Relaxed structures: HfZrSn4S12

A uniaxial stress strained a sheet of HfZrSn4S12 along a shortest lattice vector. Positive strain is tensile. The atoms and the rest of the lattice relaxed, so that the only stress is the imposed one.

A sheet of HfZrSn4S12, +1% uniaxial strain along a shortest lattice vector, relaxed in PBE (GPAW):
18
Lattice="-1.8621 -9.6156 0 7.4343 0 0 0 0 15.9764" pbc="T T F"
S 0.008 -8.581 6.537
S 3.702 -8.581 6.537
S 1.858 -5.372 6.528
S 5.573 -5.376 6.528
S -0.001 -2.153 6.508
S 3.718 -2.138 6.513
Sn -0.002 -6.414 8.004
Sn 3.714 -6.416 8.005
Sn 1.859 -3.2 7.972
Sn 5.574 -3.201 7.973
Zr 0 0 7.988
Hf 3.717 0 7.988
S -0.001 -4.24 9.448
S 3.714 -4.243 9.448
S 1.87 -1.034 9.44
S 5.564 -1.035 9.44
S 1.855 -7.478 9.463
S 5.573 -7.462 9.469

A sheet of HfZrSn4S12, +2% uniaxial strain along a shortest lattice vector, relaxed in PBE (GPAW):
18
Lattice="-1.8806 -9.5898 0 7.5079 0.0001 0 0 0 15.9764" pbc="T T F"
S 0.008 -8.56 6.542
S 3.738 -8.56 6.543
S 1.876 -5.357 6.533
S 5.628 -5.36 6.533
S -0.001 -2.148 6.513
S 3.755 -2.133 6.518
Sn -0.001 -6.398 8.002
Sn 3.75 -6.4 8.002
Sn 1.877 -3.19 7.974
Sn 5.629 -3.192 7.975
Zr 0 0 7.988
Hf 3.754 0 7.988
S -0.001 -4.229 9.443
S 3.751 -4.233 9.444
S 1.889 -1.029 9.434
S 5.619 -1.03 9.434
S 1.873 -7.457 9.459
S 5.628 -7.441 9.463

A sheet of HfZrSn4S12, +4% uniaxial strain along a shortest lattice vector, relaxed in PBE (GPAW):
18
Lattice="-1.9176 -9.5356 0 7.6551 0.0002 0 0 0 15.9764" pbc="T T F"
S 1.913 -5.323 6.542
S 5.739 -5.327 6.543
S -0.001 -2.136 6.524
S 3.828 -2.123 6.527
S 0.01 -8.514 6.554
S 3.81 -8.515 6.554
Sn -0.001 -6.364 7.998
Sn 3.823 -6.365 7.998
Sn 1.915 -3.17 7.978
Sn 5.738 -3.172 7.979
Zr 0 0 7.988
Hf 3.828 0 7.988
S 1.909 -7.413 9.45
S -0.001 -4.208 9.434
S 3.824 -4.212 9.435
S 1.927 -1.021 9.423
S 5.728 -1.021 9.423
S 5.739 -7.399 9.453

A sheet of HfZrSn4S12, +4% uniaxial strain along a shortest lattice vector, other dimensions held, relaxed in PBE (GPAW):
18
Lattice="-1.9173 -9.6408 0 7.6551 0 0 0 0 15.9764" pbc="T T F"
S 1.913 -5.381 6.548
S 5.739 -5.385 6.549
S -0.001 -2.159 6.534
S 3.828 -2.144 6.537
S 0.01 -8.605 6.565
S 3.811 -8.605 6.565
Sn -0.001 -6.432 7.998
Sn 3.823 -6.433 7.999
Sn 1.915 -3.207 7.978
Sn 5.738 -3.209 7.978
Zr 0 0 7.988
Hf 3.828 0 7.988
S 1.909 -7.496 9.44
S 5.739 -7.482 9.442
S -0.001 -4.255 9.427
S 3.825 -4.26 9.428
S 1.927 -1.036 9.412
S 5.728 -1.036 9.412
